Relaxed structures: V2AlZn5

In V2AlZn5, every Al atom was replaced by Fe, In or Pt. Each began in the structure of V2AlZn5, and the atoms and the lattice relaxed within its symmetry.

V2AlZn5 (C222), spin-polarized, relaxed in r2SCAN:
{"group": "C222", "cell": {"a": 5.346, "b": 8.17, "c": 5.343}, "sites": [["Al", "2a", 0, 0, 0], ["V", "4k", 0.25, 0.25, 0.7557], ["Zn", "2b", 0, 0.5, 0], ["Zn", "2c", 0, 0.5, 0.5], ["Zn", "2d", 0, 0, 0.5], ["Zn", "4k", 0.25, 0.25, 0.2562]]}

V2AlZn5 (C222), spin-polarized, relaxed in HSE06:
{"group": "C222", "cell": {"a": 5.401, "b": 8.3, "c": 5.404}, "sites": [["Al", "2a", 0, 0, 0], ["V", "4k", 0.25, 0.25, 0.7568], ["Zn", "2b", 0, 0.5, 0], ["Zn", "2c", 0, 0.5, 0.5], ["Zn", "2d", 0, 0, 0.5], ["Zn", "4k", 0.25, 0.25, 0.2569]]}

V2AlZn5 (C222), spin-polarized, relaxed in HSE12s:
{"group": "C222", "cell": {"a": 5.443, "b": 8.316, "c": 5.449}, "sites": [["Al", "2a", 0, 0, 0], ["V", "4k", 0.25, 0.25, 0.7573], ["Zn", "2b", 0, 0.5, 0], ["Zn", "2c", 0, 0.5, 0.5], ["Zn", "2d", 0, 0, 0.5], ["Zn", "4k", 0.25, 0.25, 0.2572]]}

V2Zn5Fe (started in C222), spin-polarized, relaxed in PBEsol (doubtful):
{"group": "P-4m2", "cell": {"a": 4.203, "c": 5.89}, "sites": [["Fe", "1a", 0, 0, 0], ["V", "2g", 0, 0.5, 0.2334], ["Zn", "1b", 0.5, 0.5, 0], ["Zn", "1c", 0.5, 0.5, 0.5], ["Zn", "1d", 0, 0, 0.5], ["Zn", "2g", 0, 0.5, 0.7514]]}

V2Zn5In (C222), spin-polarized, relaxed in PBEsol:
{"group": "C222", "cell": {"a": 5.396, "b": 8.302, "c": 5.409}, "sites": [["In", "2a", 0, 0, 0], ["V", "4k", 0.25, 0.25, 0.7467], ["Zn", "2b", 0, 0.5, 0], ["Zn", "2c", 0, 0.5, 0.5], ["Zn", "2d", 0, 0, 0.5], ["Zn", "4k", 0.25, 0.25, 0.2604]]}

V2Zn5In (C222), spin-polarized, relaxed in HSE12s:
{"group": "C222", "cell": {"a": 5.621, "b": 8.423, "c": 5.643}, "sites": [["In", "2a", 0, 0, 0], ["V", "4k", 0.25, 0.25, 0.7454], ["Zn", "2b", 0, 0.5, 0], ["Zn", "2c", 0, 0.5, 0.5], ["Zn", "2d", 0, 0, 0.5], ["Zn", "4k", 0.25, 0.25, 0.259]]}

V2Zn5Pt (C222), spin-polarized, relaxed in PBEsol:
{"group": "C222", "cell": {"a": 5.579, "b": 7.085, "c": 5.566}, "sites": [["Pt", "2a", 0, 0, 0], ["V", "4k", 0.25, 0.25, 0.7617], ["Zn", "2b", 0, 0.5, 0], ["Zn", "2c", 0, 0.5, 0.5], ["Zn", "2d", 0, 0, 0.5], ["Zn", "4k", 0.25, 0.25, 0.2616]]}

V2Zn5Pt (C222), spin-polarized, relaxed in HSE06:
{"group": "C222", "cell": {"a": 5.757, "b": 7.126, "c": 5.791}, "sites": [["Pt", "2a", 0, 0, 0], ["V", "4k", 0.25, 0.25, 0.7515], ["Zn", "2b", 0, 0.5, 0], ["Zn", "2c", 0, 0.5, 0.5], ["Zn", "2d", 0, 0, 0.5], ["Zn", "4k", 0.25, 0.25, 0.252]]}

V2Zn5Fe (C222), held on the lattice of V2AlZn5, spin-polarized, relaxed in r2SCAN:
{"group": "C222", "cell": {"a": 5.346, "b": 8.17, "c": 5.343}, "sites": [["Fe", "2a", 0, 0, 0], ["V", "4k", 0.25, 0.25, 0.7439], ["Zn", "2b", 0, 0.5, 0], ["Zn", "2c", 0, 0.5, 0.5], ["Zn", "2d", 0, 0, 0.5], ["Zn", "4k", 0.25, 0.25, 0.2355]]}

V2Zn5Fe (C222), held on the lattice of V2AlZn5, spin-polarized, relaxed in PBEsol (doubtful):
{"group": "C222", "cell": {"a": 5.308, "b": 8.046, "c": 5.307}, "sites": [["Fe", "2a", 0, 0, 0], ["V", "4k", 0.25, 0.25, 0.777], ["Zn", "2b", 0, 0.5, 0], ["Zn", "2c", 0, 0.5, 0.5], ["Zn", "2d", 0, 0, 0.5], ["Zn", "4k", 0.25, 0.25, 0.2641]]}

V2Zn5Fe (C222), held on the lattice of V2AlZn5, spin-polarized, relaxed in HSE12s (doubtful):
{"group": "C222", "cell": {"a": 5.443, "b": 8.316, "c": 5.449}, "sites": [["Fe", "2a", 0, 0, 0], ["V", "4k", 0.25, 0.25, 0.7385], ["Zn", "2b", 0, 0.5, 0], ["Zn", "2c", 0, 0.5, 0.5], ["Zn", "2d", 0, 0, 0.5], ["Zn", "4k", 0.25, 0.25, 0.2348]]}
